Relaxed structures: La2Pd3AuAs4

In La2Pd3AuAs4, one La atom in 6 was replaced by Y or Zr. All runs used one cell of 30 atoms, in which the atoms and the lattice relaxed.

La2Pd3AuAs4 (C222), relaxed in PBEsol:
{"group": "C222", "cell": {"a": 6.295, "b": 6.303, "c": 9.859}, "sites": [["As", "2c", 0, 0.5, 0.5], ["As", "2d", 0, 0, 0.5], ["As", "4k", 0.25, 0.25, 0.8635], ["Au", "2b", 0, 0.5, 0], ["La", "4k", 0.25, 0.25, 0.2546], ["Pd", "2a", 0, 0, 0], ["Pd", "4k", 0.25, 0.25, 0.6154]]}

La2Pd3AuAs4 (C222), relaxed in r2SCAN:
{"group": "C222", "cell": {"a": 6.379, "b": 6.39, "c": 9.898}, "sites": [["As", "2c", 0, 0.5, 0.5], ["As", "2d", 0, 0, 0.5], ["As", "4k", 0.25, 0.25, 0.863], ["Au", "2b", 0, 0.5, 0], ["La", "4k", 0.25, 0.25, 0.2545], ["Pd", "2a", 0, 0, 0], ["Pd", "4k", 0.25, 0.25, 0.6129]]}

Y substituting for La in La2Pd3AuAs4 (C222), 1 in 6, relaxed in PBEsol:
30
Lattice="-4.4382 -4.4468 0 0 0 9.8419 -4.4431 8.8985 0" pbc="T T T"
Pd -4.432 -4.385 0.035
Au -2.285 -2.238 0.05
Pd -4.446 -0.06 0.035
Au -2.154 2.239 0.05
As -6.66 0.016 1.347
As -2.22 0.001 1.334
As -6.661 4.437 1.347
Y -4.439 -2.223 2.522
La -4.437 2.221 2.501
La -4.445 6.679 2.501
Pd -6.653 -0.003 3.778
Pd -2.22 0.001 3.755
Pd -6.669 4.456 3.778
As -2.218 -2.219 4.893
As -4.435 0.005 4.901
As -0.005 -0.003 4.901
As -6.661 2.227 4.927
As -2.222 2.221 4.893
As -4.441 4.45 4.924
Pd -4.439 -2.223 6.016
Pd -4.437 2.225 6.075
Pd -4.446 6.675 6.075
La -2.22 0.001 7.331
La -2.221 4.445 7.336
La -6.662 4.455 7.336
As -4.439 -2.223 8.45
As -4.405 2.201 8.524
As -4.478 6.699 8.524
Au -6.661 2.227 9.81
Pd -4.441 4.45 9.836

Y substituting for La in La2Pd3AuAs4 (C222), 1 in 6, relaxed in r2SCAN:
30
Lattice="-4.4996 -4.5105 0 0 0 9.8642 -4.5053 9.0268 0" pbc="T T T"
Pd -4.491 -4.416 0.051
Au -2.35 -2.277 0.077
Pd -4.511 -0.093 0.051
Au -2.151 2.278 0.077
As -2.251 0.001 1.336
As -6.753 0.023 1.355
As -6.753 4.495 1.355
La -4.5 2.253 2.498
La -4.507 6.776 2.498
Y -4.501 -2.254 2.552
Pd -6.749 0.003 3.812
Pd -2.251 0.001 3.782
Pd -6.757 4.516 3.812
As -2.249 -2.252 4.893
As -4.497 0.006 4.904
As -0.004 -0.004 4.904
As -6.753 2.259 4.945
As -2.253 2.254 4.893
As -4.503 4.514 4.941
Pd -4.501 -2.254 5.986
Pd -4.494 2.254 6.065
Pd -4.513 6.775 6.065
La -2.251 0.001 7.348
La -6.753 4.52 7.353
La -2.254 4.508 7.353
As -4.501 -2.254 8.442
As -4.453 2.224 8.545
As -4.554 6.804 8.545
Au -6.753 2.259 9.81
Pd -4.503 4.514 9.851

Y substituting for La in La2Pd3AuAs4 (C222), 1 in 6, relaxed in HSE06:
30
Lattice="-4.4565 -4.4619 0 0 0 9.934 -4.478 8.9453 0" pbc="T T T"
Pd -4.457 -4.404 0.044
Au -2.279 -2.237 0.044
Pd -4.464 -0.051 0.044
Au -2.185 2.245 0.044
As -6.689 0.015 1.367
As -2.232 0.004 1.364
As -6.709 4.475 1.367
Y -4.46 -2.227 2.543
La -4.466 2.239 2.529
La -4.476 6.714 2.529
Pd -6.688 0.002 3.823
Pd -2.232 0.004 3.803
Pd -6.711 4.488 3.823
As -2.232 -2.226 4.942
As -4.46 0.004 4.945
As -0.004 0.004 4.945
As -2.232 2.234 4.942
As -6.699 2.245 4.968
As -4.471 4.476 4.968
Pd -4.46 -2.227 6.075
Pd -4.464 2.239 6.114
Pd -4.477 6.714 6.114
La -2.232 0.004 7.394
La -6.704 4.484 7.401
La -2.238 4.468 7.401
As -4.46 -2.227 8.536
As -4.441 2.221 8.588
As -4.501 6.732 8.588
Au -6.699 2.245 9.909
Pd -4.471 4.476 9.925

Zr substituting for La in La2Pd3AuAs4 (C222), 1 in 6, relaxed in PBEsol:
30
Lattice="-4.5379 -4.4491 -0.0325 0.0754 -0.0035 9.5447 -4.5718 8.9322 -0.0371" pbc="T T T"
Pd -0.315 0.006 0.04
Au -6.689 6.686 -0.023
Au -1.852 2.238 0.506
As -2.682 -0.085 1.208
As -7.169 4.527 1.235
As -2.654 4.526 1.163
La -4.556 2.256 2.377
La -4.547 6.701 2.376
Zr -4.221 -2.264 2.659
Pd -6.778 0.017 3.562
Pd -2.225 -0.008 3.594
Pd -6.779 4.505 3.646
As -4.535 -0.017 4.636
As -4.527 -4.398 4.654
As -6.764 2.241 4.732
As -2.21 2.234 4.701
As -4.509 4.461 4.711
As -2.234 -2.194 4.803
Pd -4.52 -2.203 5.807
Pd -4.504 2.215 5.819
Pd -4.512 6.725 5.798
La -2.274 4.447 7.128
La -6.822 4.482 7.064
La -2.262 0.047 7.154
As -4.329 -2.237 8.249
As -4.216 2.242 8.274
As -4.333 6.742 8.252
Pd -4.802 4.482 9.44
Pd -4.762 0.026 9.485
Au -6.554 2.278 9.455

Zr substituting for La in La2Pd3AuAs4 (C222), 1 in 6, relaxed in HSE06:
30
Lattice="-4.6123 -4.4382 -0.059 0.1066 0.022 9.6622 -4.6313 8.8943 -0.0282" pbc="T T T"
Au -6.764 6.643 -0.056
Pd -4.937 -0.025 -0.037
Au -1.772 2.165 0.795
As -2.759 -0.128 1.219
As -2.715 4.475 1.171
As -7.258 4.52 1.262
La -4.653 2.267 2.392
La -4.565 6.698 2.398
Zr -4.084 -2.151 2.697
Pd -6.88 0.005 3.587
Pd -2.183 0.114 3.616
Pd -6.837 4.527 3.7
As -4.587 -0.032 4.594
As -4.56 -4.339 4.665
As -2.24 -2.118 4.843
As -6.882 2.236 4.754
As -4.56 4.435 4.752
As -2.246 2.268 4.866
Pd -4.623 2.173 5.842
Pd -4.565 6.712 5.841
Pd -4.544 -2.165 5.851
La -6.913 4.465 7.126
La -2.306 0.079 7.249
La -2.324 4.427 7.223
As -4.377 -2.21 8.324
As -4.364 2.205 8.317
As -4.38 6.714 8.325
Pd -4.839 4.445 9.538
Pd -0.203 0.016 9.601
Au -6.666 2.27 9.555
